Relaxed structures: Zn3S2Se

The S and Se atoms of Zn3S2Se were arranged in different patterns on the sites that they share. All patterns used one cell of 12 atoms with 6 of these sites, and the atoms and the lattice relaxed.

Zn3S2Se (Cm), Imm2 order, relaxed in LDA (VASP):
{"group": "Cm", "cell": {"a": 6.605, "b": 11.445, "c": 3.814, "beta": 125.26}, "sites": [["S", "4b", 0.2493, 0.332, 0.7492], ["Se", "2a", 0.2518, 0, 0.7518], ["Zn", "2a", 0.483, 0.5, 0.983], ["Zn", "4b", 0.0084, 0.3274, 0.0083]]}

Zn3S2Se (Cc), relaxed in LDA (VASP):
{"group": "Cc", "cell": {"a": 6.607, "b": 11.445, "c": 6.604, "beta": 109.45}, "sites": [["S", "4a", 0.2069, 0.083, 0.8745], ["S", "4a", 0.2079, 0.2474, 0.3741], ["Se", "4a", 0.2076, 0.4153, 0.8754], ["Zn", "4a", 0.0749, 0.4098, 0.4906], ["Zn", "4a", 0.0781, 0.2435, 0.0035], ["Zn", "4a", 0.094, 0.0827, 0.5046]]}

Zn3S2Se (Cm), Cm order, relaxed in LDA (VASP):
{"group": "Cm", "cell": {"a": 6.607, "b": 11.444, "c": 6.609, "beta": 109.46}, "sites": [["S", "2a", 0.4572, 0, 0.3727], ["S", "2a", 0.4582, 0.5, 0.8754], ["S", "4b", 0.4576, 0.1649, 0.8758], ["Se", "4b", 0.4569, 0.3327, 0.3738], ["Zn", "2a", 0.3244, 0.5, 0.5067], ["Zn", "2a", 0.3321, 0, 0.0006], ["Zn", "4b", 0.3289, 0.3329, 0.9878], ["Zn", "4b", 0.3401, 0.1602, 0.5077]]}
